Computed properties of Cu3Al2GaS6 (C2/m)

Cu3Al2GaS6 was modelled from CuGaO2 (R-3m) by replacing O by S, then replacing 66.7% of the Ga by Al in an ordered pattern.

We optimised the atoms and lattice with plane-wave HSE06 in our DFT code, keeping the symmetry. For comparison we relaxed it with r2SCAN (our DFT code) and LDA+U (VASP; U = 4 eV on Cu d).

Computing times, on virtual CPUs of a shared AMD EPYC server
Method | k-points | One run
HSE06 (our DFT code) | 5×5×4 | 62 s on 4 CPUs
r2SCAN (our DFT code) | 5×5×4 | 90 s on 1 CPU
LDA+U (VASP) | 5×5×4 | not given
RS-DDH (VASP) | 3×3×2 | not given
One run is the wall time to compute the 12-atom cell from scratch, at fixed geometry with those k-points, plus any analysis of its bands, orbitals and charges, which differs between methods. One run of RS-DDH (VASP) leaves out the run for its permittivity.

The formation energy's elemental references include the S8 molecule.

Method | Band gap (eV) | Formation energy (eV/atom) | Volume per atom (Å³)
HSE06 | 2.13 | −0.761 | 18.91
r2SCAN | 1.35 | −0.737 | 18.76
LDA+U | 1.08 | n/a | 18.05

In HSE06 the gap is indirect.

At 0 K, HSE06 finds no imaginary vibration at the zone centre, though the machine-learned potential PET-OMAD-S finds it unstable, with imaginary vibration in a supercell of 48 atoms (down to 25i cm⁻¹).

data_Cu3Al2GaS6
_symmetry_space_group_name_H-M 'C2/m'
_symmetry_Int_Tables_number 12
_cell_length_a 6.176
_cell_length_b 10.701
_cell_length_c 7.17
_cell_angle_alpha 90
_cell_angle_beta 106.74
_cell_angle_gamma 90
loop_
_atom_site_label
_atom_site_fract_x
_atom_site_fract_y
_atom_site_fract_z
S1 0.0996 0 0.3133
S2 0.1065 0.3309 0.3132
Cu1 0 0.3302 0
Cu2 0 0 0
Al1 0 0.1668 0.5
Ga1 0 0.5 0.5

Al has 6 S at 2.41 Å; Ga has 6 S at 2.45 Å.